Relaxed structures: FePdSe4

The Fe and Pd atoms of FePdSe4 were arranged in different patterns on the sites that they share. All patterns used one cell of 24 atoms with 8 of these sites, and the atoms and the lattice relaxed.

FePdSe4 (P21/c), relaxed in r2SCAN:
{"group": "P2_1/c", "cell": {"a": 6.01, "b": 6.001, "c": 5.964, "beta": 90.96}, "sites": [["Fe", "2d", 0.5, 0, 0.5], ["Pd", "2a", 0, 0, 0], ["Se", "4e", 0.1356, 0.1094, 0.3922], ["Se", "4e", 0.3985, 0.6308, 0.3682]]}

FePdSe4 (P-1), relaxed in PBEsol:
{"group": "P-1", "cell": {"a": 8.325, "b": 8.365, "c": 8.367, "alpha": 60.31, "beta": 60.23, "gamma": 60.18}, "sites": [["Fe", "1c", 0, 0.5, 0], ["Fe", "1d", 0.5, 0, 0], ["Fe", "1e", 0.5, 0.5, 0], ["Fe", "1f", 0.5, 0, 0.5], ["Pd", "1a", 0, 0, 0], ["Pd", "1b", 0, 0, 0.5], ["Pd", "1g", 0, 0.5, 0.5], ["Pd", "1h", 0.5, 0.5, 0.5], ["Se", "2i", 0.0596, 0.3227, 0.2934], ["Se", "2i", 0.1981, 0.6691, 0.9355], ["Se", "2i", 0.206, 0.1781, 0.6784], ["Se", "2i", 0.2099, 0.932, 0.1801], ["Se", "2i", 0.3031, 0.3005, 0.8315], ["Se", "2i", 0.3227, 0.8193, 0.5641], ["Se", "2i", 0.3231, 0.5661, 0.2908], ["Se", "2i", 0.4376, 0.187, 0.1876]]}

FePdSe4 (R-3), relaxed in PBEsol:
{"group": "R-3", "cell": {"a": 8.408, "c": 20.356}, "sites": [["Fe", "3a", 0, 0, 0], ["Fe", "9d", 0, 0.5, 0.5], ["Pd", "3b", 0, 0, 0.5], ["Pd", "9e", 0, 0.5, 0], ["Se", "6c", 0, 0, 0.1889], ["Se", "6c", 0, 0, 0.313], ["Se", "18f", 0.0025, 0.7661, 0.9342], ["Se", "18f", 0.0062, 0.268, 0.5584]]}
